TaMo2Pt (Ama2)

This crystal was built from TiMo2Pt (Ama2; itself made from Mo3Pt by substitution) by replacing Ti by Ta.

The geometry is from r2SCAN (our DFT code, 500 eV cutoff) under symmetry constraints. Single-point runs followed with the hybrid HSE06 (our DFT code). Values from PBEsol (our DFT code) and the machine-learned potential PET-MAD-S 1.6 follow a separate relaxation.

Computing times, on virtual CPUs of a shared Intel Xeon server
Method | k-points | One run
r2SCAN (our DFT code) | 7×7×7 | 2.4 min on 1 CPU
r2SCAN (GPAW) | 7×7×7 | not given
PBEsol (our DFT code) | 7×7×7 | 2 min on 1 CPU
OFR2 (VASP) | 7×7×7 | not given
HSE06 (our DFT code) | 6×6×6 | 2.7 min on 4 CPUs
PET-MAD-S 1.6 | n/a | under 1 s on 1 CPU
One run is the wall time to compute the 8-atom cell from scratch, at fixed geometry with those k-points, plus any analysis of its bands, orbitals and charges, which differs between methods.

HSE06 tends to make a metal's bands too wide and its moments too large, so a GGA is often nearer to measurement. The density of states is a broadened average over interpolated bands, and can be 20% or more from the value at the Fermi level itself.

data_TaMo2Pt
_symmetry_space_group_name_H-M 'Ama2'
_symmetry_Int_Tables_number 40
_cell_length_a 5.004
_cell_length_b 7.173
_cell_length_c 7.167
_cell_angle_alpha 90
_cell_angle_beta 90
_cell_angle_gamma 90
loop_
_atom_site_label
_atom_site_fract_x
_atom_site_fract_y
_atom_site_fract_z
Ta1 0.25 0.3689 0.3796
Mo1 0.25 0.1177 0.1284
Mo2 0 0 0.4893
Pt1 0.25 0.2376 0.7527

Property | r2SCAN | HSE06 | PBEsol | PET-MAD-S 1.6
Formation energy (eV/atom) | −0.256 | n/a | −0.253 | −0.256
Volume per atom (Å³) | 16.08 | n/a | 15.81 | 16.01
Bulk modulus (GPa) | n/a | n/a | 269 | 207
Density of states at E_F (states/eV per atom) | 0.99 | 0.67 | 1.08 | n/a
Shear modulus (GPa) | n/a | n/a | 104 | 80
Debye temperature from elasticity (K) | n/a | n/a | 351 | 308
Highest phonon at Γ (cm⁻¹) | n/a | n/a | 282 | 247

It has no band gap in r2SCAN. It has none in HSE06 either.

At 0 K, PBEsol finds an imaginary vibration in a supercell of 64 atoms, which may only come from too few k-points.